PtRh2Al4 (Cmmm)

PtRh2Al4 was built from IrRh2Al4 (Cmmm) by replacing Ir by Pt.

Method
We optimised the atoms and lattice with plane-wave r2SCAN in our DFT code, keeping the symmetry. For comparison we relaxed it with PBEsol (our DFT code) and the machine-learned potential PET-OMat-S.

Computing times, on virtual CPUs of a shared AMD EPYC server
Method | k-points | One run
r2SCAN (our DFT code) | 8×8×9 | 48 s on 1 CPU
PBEsol (our DFT code) | 8×8×9 | 34 s on 1 CPU
rSCAN (VASP) | 8×8×9 | not given
mBEEF (VASP) | 8×8×9 | not given
HSE06 (our DFT code) | 7×7×7 | 43 s on 4 CPUs
PET-OMat-S | n/a | under 1 s on 1 CPU
PBEsol+DMFT (w2dynamics) | 10×8×8 | not given
One run is the wall time to compute the 7-atom cell from scratch, at fixed geometry with those k-points, plus any analysis of its bands, orbitals and charges, which differs between methods. DMFT's k-points and times are for primitive cells, which can have fewer atoms, and one run covers its bands and all the iterations of its loop.

The resistivity is only the part that phonons cause in a perfect, ordered crystal, by the Boltzmann equation with harmonic phonons and no thermal expansion. In tests, half of 74 compounds measured 1.1 to 2 times r2SCAN's value, or 1.2 to 2.1 times PBEsol's, in part from their defects. A quarter measured more, carbides often several times as much, and a few about a third less than was computed. Spin-orbit coupling is left out, and can matter with Pt: in tests with Ta, W, Re, Ir and Pt, leaving it out put the resistivity 4 to 36% low. The mean over directions is the inverse of the mean conductivity, and is near a polycrystal's value.

Structure
The crystal is orthorhombic (Cmmm). Its primitive cell in extended XYZ format, in Å:
7
Lattice="2.9007 -4.2624 0 2.9007 4.2624 0 0 0 4.2131" pbc="T T T"
Al 1.45 2.131 2.107
Al 1.45 -2.131 2.107
Al 1.319 0 0
Al 4.482 0 0
Rh 2.901 -2.047 0
Rh 2.901 2.047 0
Pt 2.901 0 2.107

Stability
At 0 K, r2SCAN finds no imaginary vibration in a supercell of 84 atoms.

Properties
Property | Method and value
Formation energy (eV/atom) | r2SCAN gives −1.025, PBEsol gives −0.948, PET-OMat-S gives −0.952
Volume per atom (Å³) | r2SCAN gives 14.88, PBEsol gives 14.80, PET-OMat-S gives 15.22
Resistivity from phonons at 300 K (mean over directions), in μΩ cm | r2SCAN gives 11.6, PBEsol gives 11.6
Bulk modulus (GPa) | PBEsol gives 176, PET-OMat-S gives 157

It has no band gap in r2SCAN. It has none in HSE06 either. Dynamical mean-field theory (PBEsol+DMFT in w2dynamics; U = 4.5 eV and J = 0.67 eV on Rh d) describes the paramagnet at 600 K. Such results depend on U and J. The paramagnet is a Fermi liquid. It has a mass enhancement of 1.0 and no large unscreened d moment.